Crystal record: LiNb2O5 (Cmcm)

LiNb2O5 was derived from LiV2O5 (Cmcm) by replacing V by Nb.

How was it computed?
VASP relaxed the cell in LDA, with PBE PAW potentials (Li_sv, O, Nb_sv), a 520 eV cutoff, Gaussian smearing of 0.1 eV. A copy was also relaxed with the machine-learned potential MACE-MPA-0.

Computing times, on virtual CPUs of a shared server
Method | k-points | One run
LDA (VASP) | 9×9×3 | 3.6 min on 4 CPUs
r2SCAN (VASP) | 9×9×3 | 5.9 min on 8 CPUs
MACE-MPA-0 | n/a | under 1 s on 1 CPU
One run is the wall time to compute the 16-atom cell from scratch, at fixed geometry with those k-points, plus any analysis of its bands, orbitals and charges, which differs between methods.

An atom moved by 0.8 Å as the cell relaxed, so its bonds may not be those that it was built with. The density of states is a broadened average over interpolated bands, and can be 20% or more from the value at the Fermi level itself.

Where are the atoms?
Orthorhombic, Cmcm (No. 63), with a = 3.858 Å, b = 9.774 Å, c = 10.255 Å
Li 4c (0, 0.180, 1/4)
O 8f (0, 0.045, 0.1142), 4c (0, 0.210, 3/4), 8f (0, 0.316, 0.0533)
Nb 8f (0, 0.138, 0.5727)

What does the calculation predict?
Formation energy (eV/atom): LDA gives −2.918
Volume per atom (Å³): LDA gives 12.08, MACE-MPA-0 gives 13.13
Density of states within 0.4 eV of E_F (states/eV per atom): LDA gives 0.23

It has no band gap in LDA, and the states at the Fermi level are mainly Nb d.

What is known of its stability?
At 0 K, MACE-MPA-0 finds it unstable, with imaginary vibration at the zone centre (down to 175i cm⁻¹).